Trigonal Sn2Si4C5Ge from first principles

The starting structure is that of SiC (P6_3mc), with 1/6 of the C replaced by Ge and 1/3 of the Si replaced by Sn in one ordered arrangement.

How was it computed?
rev-vdW-DF2: plane-wave DFT (VASP), gave the structure

Computing times, on virtual CPUs of a shared server
Method | k-points | One run
rev-vdW-DF2 (VASP) | 11×11×2 | 3.3 min on 2 CPUs
One run is the wall time to compute the 12-atom cell from scratch, at fixed geometry with those k-points, plus any analysis of its bands, orbitals and charges, which differs between methods.

A machine-learned potential finds that this structure, once disturbed, distorts and gains at least 18 meV per atom. The density of states is a broadened average over interpolated bands, and can be 20% or more from the value at the Fermi level itself. The formation energy's elemental references include diamond-cubic C.

Where are the atoms?
data_Sn2Si4C5Ge
_symmetry_space_group_name_H-M 'P3m1'
_symmetry_Int_Tables_number 156
_cell_length_a 3.167
_cell_length_b 3.167
_cell_length_c 19.326
_cell_angle_alpha 90
_cell_angle_beta 90
_cell_angle_gamma 120
loop_
_atom_site_label
_atom_site_fract_x
_atom_site_fract_y
_atom_site_fract_z
C1 0.3333 0.6667 0.3102
C2 0.6667 0.3333 0.1837
C3 0.3333 0.6667 0.6036
C4 0.6667 0.3333 0.4742
C5 0.6667 0.3333 0.7346
Si1 0.3333 0.6667 0.2127
Si2 0.3333 0.6667 0.5054
Si3 0.6667 0.3333 0.6363
Si4 0.3333 0.6667 0.7673
Ge1 0.3333 0.6667 0.8965
Sn1 0.6667 0.3333 0.36
Sn2 0.6667 0.3333 0.0655

What does the calculation predict?
Property | rev-vdW-DF2
Formation energy (eV/atom) | 0.166
Volume per atom (Å³) | 13.99
Density of states within 0.4 eV of E_F (states/eV per atom) | 0.15

It has no band gap in rev-vdW-DF2, and the states at the Fermi level are mainly C p, Sn p and Ge p.

What is known of its stability?
In rev-vdW-DF2 it is unstable against its elements.